Relaxed structures: Ti4TaRu3Al2

One point defect at a time was put into Ti4TaRu3Al2: Al vacancy (next to 4 Al, 2 Ru and 8 Ti); Ru-on-Al antisite (next to 4 Al, 2 Ru and 8 Ti); Ti vacancy (site 4 of 4). The perfect cell has 40 atoms. Its lattice was held, and the atoms relaxed.

Ti4TaRu3Al2 (P4mm), relaxed in PBEsol:
{"group": "P4mm", "cell": {"a": 3.021, "c": 16.5}, "sites": [["Al", "1b", 0.5, 0.5, 0.1021], ["Al", "1b", 0.5, 0.5, 0.5037], ["Ru", "1b", 0.5, 0.5, 0.3083], ["Ru", "1b", 0.5, 0.5, 0.6997], ["Ru", "1b", 0.5, 0.5, 0.8839], ["Ta", "1a", 0, 0, 0.987], ["Ti", "1a", 0, 0, 0.2143], ["Ti", "1a", 0, 0, 0.3969], ["Ti", "1a", 0, 0, 0.6102], ["Ti", "1a", 0, 0, 0.794]]}

Ti4TaRu3Al2 (P4mm), relaxed in r2SCAN+rVV10:
{"group": "P4mm", "cell": {"a": 3.057, "c": 16.199}, "sites": [["Al", "1b", 0.5, 0.5, 0.1032], ["Al", "1b", 0.5, 0.5, 0.5025], ["Ru", "1b", 0.5, 0.5, 0.3058], ["Ru", "1b", 0.5, 0.5, 0.6991], ["Ru", "1b", 0.5, 0.5, 0.8865], ["Ta", "1a", 0, 0, 0.9902], ["Ti", "1a", 0, 0, 0.2129], ["Ti", "1a", 0, 0, 0.3964], ["Ti", "1a", 0, 0, 0.6083], ["Ti", "1a", 0, 0, 0.7949]]}

A neutral Al vacancy (next to 4 Al, 2 Ru and 8 Ti) in Ti4TaRu3Al2 (P4mm), 40-atom cell, relaxed in r2SCAN:
{"group": "I4mm", "cell": {"a": 6.095, "c": 32.91}, "sites": [["Al", "2a", 0, 0, 0.2007], ["Al", "2a", 0, 0, 0.6968], ["Al", "2a", 0, 0, 0.9992], ["Al", "4b", 0, 0.5, 0.1991], ["Al", "4b", 0, 0.5, 0.4981], ["Ru", "2a", 0, 0, 0.0893], ["Ru", "2a", 0, 0, 0.3072], ["Ru", "2a", 0, 0, 0.4004], ["Ru", "2a", 0, 0, 0.5978], ["Ru", "2a", 0, 0, 0.8082], ["Ru", "2a", 0, 0, 0.9026], ["Ru", "4b", 0, 0.5, 0.094], ["Ru", "4b", 0, 0.5, 0.3081], ["Ru", "4b", 0, 0.5, 0.402], ["Ta", "8c", 0.249, 0.249, 0.7568], ["Ti", "8c", 0.2385, 0.2385, 0.5485], ["Ti", "8c", 0.2392, 0.2392, 0.1416], ["Ti", "8c", 0.2425, 0.2425, 0.4479], ["Ti", "8c", 0.2491, 0.2491, 0.8544]]}

A neutral Al vacancy (next to 4 Al, 2 Ru and 8 Ti) in Ti4TaRu3Al2 (P4mm), 40-atom cell, relaxed in PBEsol:
{"group": "I4mm", "cell": {"a": 6.042, "c": 33.0}, "sites": [["Al", "2a", 0, 0, 0.2004], ["Al", "2a", 0, 0, 0.697], ["Al", "2a", 0, 0, 0.9991], ["Al", "4b", 0, 0.5, 0.1991], ["Al", "4b", 0, 0.5, 0.498], ["Ru", "2a", 0, 0, 0.0893], ["Ru", "2a", 0, 0, 0.3078], ["Ru", "2a", 0, 0, 0.4002], ["Ru", "2a", 0, 0, 0.5976], ["Ru", "2a", 0, 0, 0.8085], ["Ru", "2a", 0, 0, 0.9024], ["Ru", "4b", 0, 0.5, 0.0938], ["Ru", "4b", 0, 0.5, 0.3085], ["Ru", "4b", 0, 0.5, 0.4018], ["Ta", "8c", 0.2494, 0.2494, 0.7574], ["Ti", "8c", 0.2387, 0.2387, 0.5486], ["Ti", "8c", 0.2399, 0.2399, 0.1411], ["Ti", "8c", 0.2427, 0.2427, 0.4476], ["Ti", "8c", 0.2491, 0.2491, 0.8546]]}

A neutral Ru-on-Al antisite (next to 4 Al, 2 Ru and 8 Ti) in Ti4TaRu3Al2 (P4mm), 40-atom cell, relaxed in r2SCAN:
{"group": "I4mm", "cell": {"a": 6.095, "c": 32.91}, "sites": [["Al", "2a", 0, 0, 0.1984], ["Al", "2a", 0, 0, 0.6988], ["Al", "2a", 0, 0, 0.9984], ["Al", "4b", 0, 0.5, 0.1988], ["Al", "4b", 0, 0.5, 0.4982], ["Ru", "2a", 0, 0, 0.0948], ["Ru", "2a", 0, 0, 0.3089], ["Ru", "2a", 0, 0, 0.4015], ["Ru", "2a", 0, 0, 0.4978], ["Ru", "2a", 0, 0, 0.595], ["Ru", "2a", 0, 0, 0.8075], ["Ru", "2a", 0, 0, 0.9013], ["Ru", "4b", 0, 0.5, 0.0946], ["Ru", "4b", 0, 0.5, 0.3085], ["Ru", "4b", 0, 0.5, 0.4019], ["Ta", "8c", 0.2474, 0.2474, 0.256], ["Ti", "8c", 0.2473, 0.2473, 0.55], ["Ti", "8c", 0.2479, 0.2479, 0.4467], ["Ti", "8c", 0.249, 0.249, 0.1424], ["Ti", "8c", 0.2494, 0.2494, 0.8534]]}

A neutral Ru-on-Al antisite (next to 4 Al, 2 Ru and 8 Ti) in Ti4TaRu3Al2 (P4mm), 40-atom cell, relaxed in PBEsol:
{"group": "I4mm", "cell": {"a": 6.042, "c": 33.0}, "sites": [["Al", "2a", 0, 0, 0.1987], ["Al", "2a", 0, 0, 0.6988], ["Al", "2a", 0, 0, 0.9981], ["Al", "4b", 0, 0.5, 0.1989], ["Al", "4b", 0, 0.5, 0.498], ["Ru", "2a", 0, 0, 0.0948], ["Ru", "2a", 0, 0, 0.3089], ["Ru", "2a", 0, 0, 0.4013], ["Ru", "2a", 0, 0, 0.4976], ["Ru", "2a", 0, 0, 0.5944], ["Ru", "2a", 0, 0, 0.8083], ["Ru", "2a", 0, 0, 0.901], ["Ru", "4b", 0, 0.5, 0.0944], ["Ru", "4b", 0, 0.5, 0.3088], ["Ru", "4b", 0, 0.5, 0.4015], ["Ta", "8c", 0.2492, 0.2492, 0.2567], ["Ti", "8c", 0.2475, 0.2475, 0.5498], ["Ti", "8c", 0.2478, 0.2478, 0.4463], ["Ti", "8c", 0.2495, 0.2495, 0.142], ["Ti", "8c", 0.2496, 0.2496, 0.8538]]}

A neutral Ti vacancy (site 4 of 4) in Ti4TaRu3Al2 (P4mm), 40-atom cell, relaxed in r2SCAN:
{"group": "I4mm", "cell": {"a": 6.095, "c": 32.91}, "sites": [["Al", "8c", 0.2389, 0.2389, 0.4466], ["Al", "8c", 0.2471, 0.2471, 0.2499], ["Ru", "8c", 0.2488, 0.2488, 0.0556], ["Ru", "8c", 0.25, 0.25, 0.3504], ["Ru", "8c", 0.25, 0.25, 0.6492], ["Ta", "2a", 0, 0, 0.0014], ["Ta", "2a", 0, 0, 0.5067], ["Ta", "4b", 0, 0.5, 0.0031], ["Ti", "2a", 0, 0, 0.1012], ["Ti", "2a", 0, 0, 0.1946], ["Ti", "2a", 0, 0, 0.306], ["Ti", "2a", 0, 0, 0.6022], ["Ti", "2a", 0, 0, 0.6958], ["Ti", "2a", 0, 0, 0.8038], ["Ti", "2a", 0, 0, 0.8967], ["Ti", "4b", 0, 0.5, 0.1014], ["Ti", "4b", 0, 0.5, 0.195], ["Ti", "4b", 0, 0.5, 0.3045], ["Ti", "4b", 0, 0.5, 0.3919]]}

A neutral Ti vacancy (site 4 of 4) in Ti4TaRu3Al2 (P4mm), 40-atom cell, relaxed in PBEsol:
{"group": "I4mm", "cell": {"a": 6.042, "c": 33.0}, "sites": [["Al", "8c", 0.2402, 0.2402, 0.4467], ["Al", "8c", 0.2478, 0.2478, 0.2497], ["Ru", "8c", 0.2487, 0.2487, 0.0558], ["Ru", "8c", 0.2492, 0.2492, 0.3507], ["Ru", "8c", 0.2499, 0.2499, 0.6487], ["Ta", "2a", 0, 0, 0.0029], ["Ta", "2a", 0, 0, 0.5067], ["Ta", "4b", 0, 0.5, 0.0036], ["Ti", "2a", 0, 0, 0.1015], ["Ti", "2a", 0, 0, 0.1941], ["Ti", "2a", 0, 0, 0.306], ["Ti", "2a", 0, 0, 0.602], ["Ti", "2a", 0, 0, 0.6949], ["Ti", "2a", 0, 0, 0.8043], ["Ti", "2a", 0, 0, 0.8958], ["Ti", "4b", 0, 0.5, 0.1015], ["Ti", "4b", 0, 0.5, 0.1944], ["Ti", "4b", 0, 0.5, 0.3049], ["Ti", "4b", 0, 0.5, 0.392]]}

A neutral Ti vacancy (site 4 of 4) in Ti4TaRu3Al2 (P4mm), 40-atom cell, relaxed in r2SCAN+rVV10:
{"group": "I4mm", "cell": {"a": 6.114, "c": 32.398}, "sites": [["Al", "8c", 0.235, 0.235, 0.4459], ["Al", "8c", 0.2471, 0.2471, 0.2503], ["Ru", "8c", 0.2484, 0.2484, 0.0549], ["Ru", "8c", 0.2499, 0.2499, 0.1495], ["Ru", "8c", 0.25, 0.25, 0.8507], ["Ta", "2a", 0, 0, 0], ["Ta", "2a", 0, 0, 0.5066], ["Ta", "4b", 0, 0.5, 0.0024], ["Ti", "2a", 0, 0, 0.101], ["Ti", "2a", 0, 0, 0.1953], ["Ti", "2a", 0, 0, 0.3063], ["Ti", "2a", 0, 0, 0.6024], ["Ti", "2a", 0, 0, 0.6965], ["Ti", "2a", 0, 0, 0.8038], ["Ti", "2a", 0, 0, 0.8978], ["Ti", "4b", 0, 0.5, 0.1014], ["Ti", "4b", 0, 0.5, 0.1956], ["Ti", "4b", 0, 0.5, 0.3045], ["Ti", "4b", 0, 0.5, 0.3923]]}
